Relaxed structures: InAlGaN3

In InAlGaN3, every N atom was replaced by P, As or Sb. Each began in the structure of InAlGaN3, and the atoms and the lattice relaxed within its symmetry.

InAlGaN3 (Cm), relaxed in LDA (CP2K):
{"group": "Cm", "cell": {"a": 11.939, "b": 3.24, "c": 7.783, "beta": 105.22}, "sites": [["Al", "2a", 0.2224, 0.5, 0.9301], ["Al", "2a", 0.2778, 0.5, 0.568], ["Ga", "2a", 0.0596, 0, 0.6209], ["Ga", "2a", 0.4428, 0, 0.8779], ["In", "2a", 0.114, 0, 0.2186], ["In", "2a", 0.3835, 0, 0.2785], ["N", "2a", 0.0987, 0.5, 0.0392], ["N", "2a", 0.156, 0.5, 0.6847], ["N", "2a", 0.2643, 0, 0.4389], ["N", "2a", 0.3114, 0, 0.9927], ["N", "2a", 0.4273, 0.5, 0.7322], ["N", "2a", 0.4923, 0.5, 0.3682]]}

InAlGaP3 (Cm), relaxed in PBE (VASP):
{"group": "Cm", "cell": {"a": 14.802, "b": 3.987, "c": 9.552, "beta": 105.76}, "sites": [["Al", "2a", 0.2228, 0.5, 0.9351], ["Al", "2a", 0.2773, 0.5, 0.564], ["Ga", "2a", 0.0562, 0, 0.6181], ["Ga", "2a", 0.4439, 0, 0.8831], ["In", "2a", 0.1123, 0, 0.2201], ["In", "2a", 0.3862, 0, 0.2787], ["P", "2a", 0.0976, 0.5, 0.0503], ["P", "2a", 0.1517, 0.5, 0.6804], ["P", "2a", 0.2648, 0, 0.4231], ["P", "2a", 0.3168, 0, 0.9997], ["P", "2a", 0.4299, 0.5, 0.7359], ["P", "2a", 0.4905, 0.5, 0.3616]]}

InAlGaP3 (Cm), relaxed in LDA (CP2K):
{"group": "Cm", "cell": {"a": 14.557, "b": 3.916, "c": 9.386, "beta": 105.87}, "sites": [["Al", "2a", 0.223, 0.5, 0.9355], ["Al", "2a", 0.2771, 0.5, 0.5638], ["Ga", "2a", 0.0559, 0, 0.6186], ["Ga", "2a", 0.4443, 0, 0.8833], ["In", "2a", 0.1118, 0, 0.2203], ["In", "2a", 0.386, 0, 0.2781], ["P", "2a", 0.0976, 0.5, 0.0506], ["P", "2a", 0.1511, 0.5, 0.6799], ["P", "2a", 0.2649, 0, 0.4223], ["P", "2a", 0.3176, 0, 0.9994], ["P", "2a", 0.4303, 0.5, 0.7362], ["P", "2a", 0.4905, 0.5, 0.362]]}

InAlGaAs3 (Cm), relaxed in PBE (VASP):
{"group": "Cm", "cell": {"a": 15.419, "b": 4.153, "c": 9.945, "beta": 105.81}, "sites": [["Al", "2a", 0.2227, 0.5, 0.9357], ["Al", "2a", 0.2772, 0.5, 0.5633], ["As", "2a", 0.0977, 0.5, 0.0515], ["As", "2a", 0.1519, 0.5, 0.6804], ["As", "2a", 0.2649, 0, 0.4222], ["As", "2a", 0.3168, 0, 0.0005], ["As", "2a", 0.4298, 0.5, 0.7358], ["As", "2a", 0.4903, 0.5, 0.3604], ["Ga", "2a", 0.0561, 0, 0.6177], ["Ga", "2a", 0.4438, 0, 0.8836], ["In", "2a", 0.1124, 0, 0.2201], ["In", "2a", 0.3863, 0, 0.2787]]}

InAlGaAs3 (Cm), relaxed in LDA (CP2K):
{"group": "Cm", "cell": {"a": 15.099, "b": 4.066, "c": 9.735, "beta": 105.87}, "sites": [["Al", "2a", 0.223, 0.5, 0.9359], ["Al", "2a", 0.277, 0.5, 0.563], ["As", "2a", 0.0978, 0.5, 0.0518], ["As", "2a", 0.1513, 0.5, 0.6799], ["As", "2a", 0.2649, 0, 0.4216], ["As", "2a", 0.3174, 0, 0.0002], ["As", "2a", 0.43, 0.5, 0.7362], ["As", "2a", 0.4902, 0.5, 0.3609], ["Ga", "2a", 0.0558, 0, 0.6182], ["Ga", "2a", 0.4443, 0, 0.8839], ["In", "2a", 0.112, 0, 0.2203], ["In", "2a", 0.3862, 0, 0.2781]]}

InAlGaSb3 (Cm), relaxed in PBE (VASP):
{"group": "Cm", "cell": {"a": 16.665, "b": 4.484, "c": 10.737, "beta": 105.86}, "sites": [["Al", "2a", 0.2228, 0.5, 0.9371], ["Al", "2a", 0.2771, 0.5, 0.5625], ["Ga", "2a", 0.0557, 0, 0.6171], ["Ga", "2a", 0.4443, 0, 0.8843], ["In", "2a", 0.1119, 0, 0.2207], ["In", "2a", 0.3868, 0, 0.2781], ["Sb", "2a", 0.0975, 0.5, 0.0545], ["Sb", "2a", 0.1512, 0.5, 0.68], ["Sb", "2a", 0.2649, 0, 0.4184], ["Sb", "2a", 0.318, 0, 0.0021], ["Sb", "2a", 0.4302, 0.5, 0.7363], ["Sb", "2a", 0.4896, 0.5, 0.3589]]}

InAlGaSb3 (Cm), relaxed in LDA (CP2K):
{"group": "Cm", "cell": {"a": 16.269, "b": 4.375, "c": 10.475, "beta": 105.93}, "sites": [["Al", "2a", 0.2231, 0.5, 0.9374], ["Al", "2a", 0.2769, 0.5, 0.5622], ["Ga", "2a", 0.0554, 0, 0.6173], ["Ga", "2a", 0.4448, 0, 0.8845], ["In", "2a", 0.1115, 0, 0.2208], ["In", "2a", 0.3868, 0, 0.2777], ["Sb", "2a", 0.0976, 0.5, 0.0549], ["Sb", "2a", 0.1506, 0.5, 0.6797], ["Sb", "2a", 0.2649, 0, 0.4177], ["Sb", "2a", 0.3187, 0, 0.0018], ["Sb", "2a", 0.4304, 0.5, 0.7367], ["Sb", "2a", 0.4895, 0.5, 0.3593]]}
